Computed properties of La2Pt4GaAl3 (P-4m2)

The starting structure is a calculated one from the Alexandria database (agm004518018).

How was it computed?
The geometry is from PBEsol (our DFT code, 420 eV cutoff) under symmetry constraints. Values from the hybrid HSE06 (our DFT code), the machine-learned potential PET-OMat-S and r2SCAN (our DFT code) follow a separate relaxation.

Computing times, on virtual CPUs of a shared AMD EPYC server
Method | k-points | One run
PBEsol (our DFT code) | 8×8×3 | 27 s on 1 CPU
r2SCAN (our DFT code) | 8×8×3 | 62 s on 1 CPU
mBEEF (VASP) | 8×8×3 | not given
HSE06 (our DFT code) | 8×8×3 | 74 s on 6 CPUs
PET-OMat-S | n/a | under 1 s on 1 CPU
One run is the wall time to compute the 10-atom cell from scratch, at fixed geometry with those k-points, plus any analysis of its bands, orbitals and charges, which differs between methods.

HSE06 tends to make a metal's bands too wide and its moments too large, so a GGA is often nearer to measurement. The density of states is a broadened average over interpolated bands, and can be 20% or more from the value at the Fermi level itself.

Where are the atoms?
The crystal is tetragonal (P-4m2). Its primitive cell in JSON:
{"lattice_angstrom": [[4.303, 0.0, 0.0], [0.0, 4.303, 0.0], [0.0, 0.0, 10.3074]], "species": ["Al", "Al", "Al", "Ga", "La", "La", "Pt", "Pt", "Pt", "Pt"], "fractional": [[0.0, 0.0, 0.5], [0.0, 0.5, 0.8743], [0.5, 0.0, 0.1257], [0.5, 0.5, 0.5], [0.0, 0.5, 0.2534], [0.5, 0.0, 0.7466], [0.0, 0.0, 0.0], [0.5, 0.5, 0.0], [0.0, 0.5, 0.634], [0.5, 0.0, 0.366]]}

What does the calculation predict?
Property | PBEsol | HSE06 | PET-OMat-S | r2SCAN
Formation energy (eV/atom) | −1.057 | −1.223 | −1.087 | −1.168
Volume per atom (Å³) | 19.09 | 19.42 | 19.75 | 19.48
Density of states at E_F (states/eV per atom) | 0.78 | 0.63 | n/a | 0.72
Highest phonon at Γ (cm⁻¹) | 341 | 322 | 337 | 325

It has no band gap in PBEsol. It has none in HSE06 either.

What is known of its stability?
At 0 K, PBEsol finds it unstable against strain.